Relaxed structures: YAl3

In YAl3, a fraction x of the Y atoms was replaced by La. Every composition used one cell of 8 atoms with 2 of these sites, and the atoms and the lattice relaxed.

YAl3 (P63/mmc), relaxed in PBE (VASP):
{"group": "P6_3/mmc", "cell": {"a": 6.314, "c": 4.574}, "sites": [["Al", "6h", 0.1465, 0.293, 0.25], ["Y", "2d", "1/3", "2/3", 0.75]]}

LaYAl6 (P-6m2), relaxed in PBE (VASP):
{"group": "P-6m2", "cell": {"a": 6.513, "c": 4.586}, "sites": [["Al", "3j", 0.3862, 0.1931, 0], ["Al", "3k", 0.5227, 0.0453, 0.5], ["La", "1b", 0, 0, 0.5], ["Y", "1c", "1/3", "2/3", 0]]}

LaAl3 (P63/mmc), relaxed in PBE (VASP):
{"group": "P6_3/mmc", "cell": {"a": 6.698, "c": 4.602}, "sites": [["Al", "6h", 0.1381, 0.2761, 0.25], ["La", "2d", "1/3", "2/3", 0.75]]}
